Relaxed structures: MgV2O5

A uniaxial stress strained MgV2O5 along [001]. Positive strain is tensile. The atoms and the rest of the lattice relaxed, so that the only stress is the imposed one.

MgV2O5 (Cmcm), spin-polarized, relaxed in r2SCAN (VASP):
{"group": "Cmcm", "cell": {"a": 3.668, "b": 10.008, "c": 10.994}, "sites": [["Mg", "4c", 0, 0.1107, 0.75], ["O", "4c", 0, 0.3027, 0.25], ["O", "8f", 0, 0.0397, 0.1271], ["O", "8f", 0, 0.2367, 0.5775], ["V", "8f", 0, 0.1996, 0.0976]]}

MgV2O5 (Cmcm), -2.4% uniaxial strain along [001], spin-polarized, relaxed in r2SCAN (VASP):
{"group": "Cmcm", "cell": {"a": 3.713, "b": 10.033, "c": 10.732}, "sites": [["Mg", "4c", 0, 0.1127, 0.75], ["O", "4c", 0, 0.3045, 0.25], ["O", "8f", 0, 0.0383, 0.1254], ["O", "8f", 0, 0.2409, 0.5793], ["V", "8f", 0, 0.1982, 0.0974]]}

MgV2O5 (Cmcm), -2.4% uniaxial strain along [001], spin-polarized, relaxed in PBEsol (VASP):
{"group": "Cmcm", "cell": {"a": 3.701, "b": 10.056, "c": 10.701}, "sites": [["Mg", "4c", 0, 0.1108, 0.75], ["O", "4c", 0, 0.3058, 0.25], ["O", "8f", 0, 0.0401, 0.1249], ["O", "8f", 0, 0.2409, 0.5788], ["V", "8f", 0, 0.1996, 0.0977]]}

MgV2O5 (Cmcm), -1.2% uniaxial strain along [001], spin-polarized, relaxed in r2SCAN (VASP):
{"group": "Cmcm", "cell": {"a": 3.69, "b": 10.019, "c": 10.864}, "sites": [["Mg", "4c", 0, 0.1118, 0.75], ["O", "4c", 0, 0.3035, 0.25], ["O", "8f", 0, 0.0389, 0.1263], ["O", "8f", 0, 0.2388, 0.5784], ["V", "8f", 0, 0.1988, 0.0975]]}

MgV2O5 (Cmcm), -1.2% uniaxial strain along [001], spin-polarized, relaxed in PBEsol (VASP):
{"group": "Cmcm", "cell": {"a": 3.679, "b": 10.038, "c": 10.832}, "sites": [["Mg", "4c", 0, 0.1101, 0.75], ["O", "4c", 0, 0.3045, 0.25], ["O", "8f", 0, 0.0405, 0.1258], ["O", "8f", 0, 0.239, 0.5778], ["V", "8f", 0, 0.2001, 0.0977]]}

MgV2O5 (Cmcm), +1.2% uniaxial strain along [001], spin-polarized, relaxed in r2SCAN (VASP):
{"group": "Cmcm", "cell": {"a": 3.645, "b": 9.997, "c": 11.128}, "sites": [["Mg", "4c", 0, 0.1094, 0.75], ["O", "4c", 0, 0.302, 0.25], ["O", "8f", 0, 0.0407, 0.1281], ["O", "8f", 0, 0.2344, 0.5766], ["V", "8f", 0, 0.2006, 0.0977]]}

MgV2O5 (Cmcm), +1.2% uniaxial strain along [001], spin-polarized, relaxed in PBEsol (VASP):
{"group": "Cmcm", "cell": {"a": 3.636, "b": 10.008, "c": 11.096}, "sites": [["Mg", "4c", 0, 0.1083, 0.75], ["O", "4c", 0, 0.3026, 0.25], ["O", "8f", 0, 0.0418, 0.1276], ["O", "8f", 0, 0.2351, 0.576], ["V", "8f", 0, 0.2014, 0.0978]]}

MgV2O5 (Cmcm), +2.4% uniaxial strain along [001], spin-polarized, relaxed in r2SCAN (VASP):
{"group": "Cmcm", "cell": {"a": 3.623, "b": 9.987, "c": 11.26}, "sites": [["Mg", "4c", 0, 0.1081, 0.75], ["O", "4c", 0, 0.3014, 0.25], ["O", "8f", 0, 0.0417, 0.129], ["O", "8f", 0, 0.2322, 0.5757], ["V", "8f", 0, 0.2015, 0.0978]]}

MgV2O5 (Cmcm), +2.4% uniaxial strain along [001], spin-polarized, relaxed in PBEsol (VASP):
{"group": "Cmcm", "cell": {"a": 3.615, "b": 9.997, "c": 11.227}, "sites": [["Mg", "4c", 0, 0.1069, 0.75], ["O", "4c", 0, 0.3022, 0.25], ["O", "8f", 0, 0.0429, 0.1286], ["O", "8f", 0, 0.233, 0.5751], ["V", "8f", 0, 0.2024, 0.0979]]}

MgV2O5 (Cmcm), +2.4% uniaxial strain along [001], other dimensions held, spin-polarized, relaxed in r2SCAN (VASP):
{"group": "Cmcm", "cell": {"a": 3.668, "b": 10.008, "c": 11.26}, "sites": [["Mg", "4c", 0, 0.108, 0.75], ["O", "4c", 0, 0.3031, 0.25], ["O", "8f", 0, 0.0431, 0.1291], ["O", "8f", 0, 0.2337, 0.5758], ["V", "8f", 0, 0.2025, 0.0977]]}

MgV2O5 (Cmcm), +2.4% uniaxial strain along [001], other dimensions held, spin-polarized, relaxed in PBEsol (VASP):
{"group": "Cmcm", "cell": {"a": 3.658, "b": 10.022, "c": 11.227}, "sites": [["Mg", "4c", 0, 0.1066, 0.75], ["O", "4c", 0, 0.304, 0.25], ["O", "8f", 0, 0.0445, 0.1288], ["O", "8f", 0, 0.2343, 0.5751], ["V", "8f", 0, 0.2036, 0.0978]]}
